Relaxed structures: YFe2Ge2

Films of YFe2Ge2 with (100) faces were cut to different thicknesses. Each has the bulk's composition, and bare surfaces. The in-plane lattice was held at the bulk's, and all atoms relaxed.

The (100) surface of YFe2Ge2 (I4/mmm), 3.9 Å film, spin-polarized, relaxed in PBEsol:
10
Lattice="9.9411 0 0 0 3.9451 0 0 0 14.9725" pbc="T T F"
Ge 1.35 1.973 6.057
Ge 8.591 1.973 6.057
Fe 2.42 0 6.841
Fe 7.521 0 6.841
Y 4.971 1.973 7.012
Y 0 0 7.961
Fe 2.55 1.973 8.131
Fe 7.391 1.973 8.131
Ge 3.62 0 8.916
Ge 6.321 0 8.916

The (100) surface of YFe2Ge2 (I4/mmm), 5.9 Å film, spin-polarized, relaxed in PBEsol:
15
Lattice="9.9411 0 0 0 3.9451 0 0 0 16.9451" pbc="T T F"
Ge 1.273 1.973 6.288
Ge 8.668 1.973 6.288
Y 4.971 1.973 6.598
Fe 2.342 0 6.796
Fe 7.599 0 6.796
Y 0 0 8.473
Ge 3.811 0 8.473
Ge 6.13 0 8.473
Fe 2.448 1.973 8.473
Fe 7.493 1.973 8.473
Fe 2.342 0 10.149
Fe 7.599 0 10.149
Y 4.971 1.973 10.347
Ge 1.273 1.973 10.657
Ge 8.668 1.973 10.657

The (100) surface of YFe2Ge2 (I4/mmm), 7.9 Å film, spin-polarized, relaxed in PBEsol:
20
Lattice="9.9411 0 0 0 3.9451 0 0 0 18.9176" pbc="T T F"
Ge 1.342 1.973 6.178
Ge 8.599 1.973 6.178
Fe 2.451 0 6.789
Fe 7.49 0 6.789
Y 4.971 1.973 6.756
Y 0 0 8.218
Fe 2.502 1.973 8.28
Fe 7.439 1.973 8.28
Ge 3.743 0 8.711
Ge 6.198 0 8.711
Ge 1.228 1.973 10.207
Ge 8.713 1.973 10.207
Fe 2.468 0 10.638
Fe 7.473 0 10.638
Y 4.971 1.973 10.7
Fe 2.519 1.973 12.129
Fe 7.422 1.973 12.129
Y 0 0 12.161
Ge 3.628 0 12.739
Ge 6.313 0 12.739
